Relaxed structures: Ta4GaTe4Se4

In Ta4GaTe4Se4, one Ga atom in 4 was replaced by Al, Ge or Pb. All runs used one cell of 52 atoms, in which the atoms and the lattice relaxed.

Ta4GaTe4Se4 (F-43m), relaxed in r2SCAN:
{"group": "F-43m", "cell": {"a": 10.961}, "sites": [["Ga", "4a", 0, 0, 0], ["Se", "16e", 0.1301, 0.1301, 0.6301], ["Ta", "16e", 0.0974, 0.0974, 0.4026], ["Te", "16e", 0.136, 0.136, 0.136]]}

Ta4GaTe4Se4 (F-43m), relaxed in PBEsol:
{"group": "F-43m", "cell": {"a": 10.836}, "sites": [["Ga", "4a", 0, 0, 0], ["Se", "16e", 0.1316, 0.1316, 0.6316], ["Ta", "16e", 0.0979, 0.0979, 0.4021], ["Te", "16e", 0.137, 0.137, 0.137]]}

Ta4GaTe4Se4 (F-43m), relaxed in HSE06:
{"group": "F-43m", "cell": {"a": 10.922}, "sites": [["Ga", "4a", 0, 0, 0], ["Se", "16e", 0.1301, 0.1301, 0.6301], ["Ta", "16e", 0.0975, 0.0975, 0.4025], ["Te", "16e", 0.1365, 0.1365, 0.1365]]}

Al substituting for Ga in Ta4GaTe4Se4 (F-43m), 1 in 4, relaxed in r2SCAN:
{"group": "P-43m", "cell": {"a": 10.965}, "sites": [["Al", "1a", 0, 0, 0], ["Ga", "3c", 0, 0.5, 0.5], ["Se", "4e", 0.3699, 0.3699, 0.6301], ["Se", "12i", 0.1298, 0.1298, 0.6305], ["Ta", "4e", 0.4027, 0.4027, 0.4027], ["Ta", "12i", 0.0976, 0.0976, 0.4033], ["Te", "4e", 0.1359, 0.1359, 0.1359], ["Te", "12i", 0.1361, 0.3642, 0.3642]]}

Al substituting for Ga in Ta4GaTe4Se4 (F-43m), 1 in 4, relaxed in PBEsol:
{"group": "P-43m", "cell": {"a": 10.84}, "sites": [["Al", "1a", 0, 0, 0], ["Ga", "3c", 0, 0.5, 0.5], ["Se", "4e", 0.3684, 0.3684, 0.6316], ["Se", "12i", 0.1315, 0.1315, 0.6317], ["Ta", "4e", 0.4022, 0.4022, 0.4022], ["Ta", "12i", 0.098, 0.098, 0.4025], ["Te", "4e", 0.1369, 0.1369, 0.1369], ["Te", "12i", 0.137, 0.3632, 0.3632]]}

Al substituting for Ga in Ta4GaTe4Se4 (F-43m), 1 in 4, relaxed in HSE06:
{"group": "P-43m", "cell": {"a": 10.925}, "sites": [["Al", "1a", 0, 0, 0], ["Ga", "3c", 0, 0.5, 0.5], ["Se", "4e", 0.3698, 0.3698, 0.6302], ["Se", "12i", 0.1295, 0.1295, 0.6312], ["Ta", "4e", 0.4026, 0.4026, 0.4026], ["Ta", "12i", 0.0983, 0.0983, 0.404], ["Te", "4e", 0.1365, 0.1365, 0.1365], ["Te", "12i", 0.1369, 0.3639, 0.3639]]}

Ge substituting for Ga in Ta4GaTe4Se4 (F-43m), 1 in 4, relaxed in r2SCAN:
{"group": "P-43m", "cell": {"a": 10.964}, "sites": [["Ga", "3c", 0, 0.5, 0.5], ["Ge", "1a", 0, 0, 0], ["Se", "4e", 0.3697, 0.3697, 0.6303], ["Se", "12i", 0.1295, 0.1295, 0.6318], ["Ta", "4e", 0.403, 0.403, 0.403], ["Ta", "12i", 0.098, 0.098, 0.4053], ["Te", "4e", 0.1369, 0.1369, 0.1369], ["Te", "12i", 0.1366, 0.3641, 0.3641]]}

Ge substituting for Ga in Ta4GaTe4Se4 (F-43m), 1 in 4, relaxed in PBEsol:
{"group": "P-43m", "cell": {"a": 10.839}, "sites": [["Ga", "3c", 0, 0.5, 0.5], ["Ge", "1a", 0, 0, 0], ["Se", "4e", 0.3682, 0.3682, 0.6318], ["Se", "12i", 0.1314, 0.1314, 0.6324], ["Ta", "4e", 0.4024, 0.4024, 0.4024], ["Ta", "12i", 0.0981, 0.0981, 0.4037], ["Te", "4e", 0.1381, 0.1381, 0.1381], ["Te", "12i", 0.1374, 0.363, 0.363]]}

Ge substituting for Ga in Ta4GaTe4Se4 (F-43m), 1 in 4, relaxed in HSE06:
{"group": "P-43m", "cell": {"a": 10.922}, "sites": [["Ga", "3c", 0, 0.5, 0.5], ["Ge", "1a", 0, 0, 0], ["Se", "4e", 0.3696, 0.3696, 0.6304], ["Se", "12i", 0.1296, 0.1296, 0.6319], ["Ta", "4e", 0.4027, 0.4027, 0.4027], ["Ta", "12i", 0.0983, 0.0983, 0.4053], ["Te", "4e", 0.1372, 0.1372, 0.1372], ["Te", "12i", 0.1372, 0.3636, 0.3636]]}

Pb substituting for Ga in Ta4GaTe4Se4 (F-43m), 1 in 4, relaxed in r2SCAN:
{"group": "P-43m", "cell": {"a": 11.028}, "sites": [["Ga", "3c", 0, 0.5, 0.5], ["Pb", "1a", 0, 0, 0], ["Se", "4e", 0.3705, 0.3705, 0.6295], ["Se", "12i", 0.128, 0.128, 0.6323], ["Ta", "4e", 0.4033, 0.4033, 0.4033], ["Ta", "12i", 0.0987, 0.0987, 0.4065], ["Te", "4e", 0.1471, 0.1471, 0.1471], ["Te", "12i", 0.1374, 0.3659, 0.3659]]}

Pb substituting for Ga in Ta4GaTe4Se4 (F-43m), 1 in 4, relaxed in PBEsol:
{"group": "P-43m", "cell": {"a": 10.902}, "sites": [["Ga", "3c", 0, 0.5, 0.5], ["Pb", "1a", 0, 0, 0], ["Se", "4e", 0.369, 0.369, 0.631], ["Se", "12i", 0.1297, 0.1297, 0.6331], ["Ta", "4e", 0.4028, 0.4028, 0.4028], ["Ta", "12i", 0.0989, 0.0989, 0.4053], ["Te", "4e", 0.1477, 0.1477, 0.1477], ["Te", "12i", 0.1383, 0.3648, 0.3648]]}

Pb substituting for Ga in Ta4GaTe4Se4 (F-43m), 1 in 4, relaxed in HSE06:
{"group": "P-43m", "cell": {"a": 10.984}, "sites": [["Ga", "3c", 0, 0.5, 0.5], ["Pb", "1a", 0, 0, 0], ["Se", "4e", 0.3704, 0.3704, 0.6296], ["Se", "12i", 0.1281, 0.1281, 0.6325], ["Ta", "4e", 0.4031, 0.4031, 0.4031], ["Ta", "12i", 0.0989, 0.0989, 0.4066], ["Te", "4e", 0.1467, 0.1467, 0.1467], ["Te", "12i", 0.138, 0.3653, 0.3653]]}
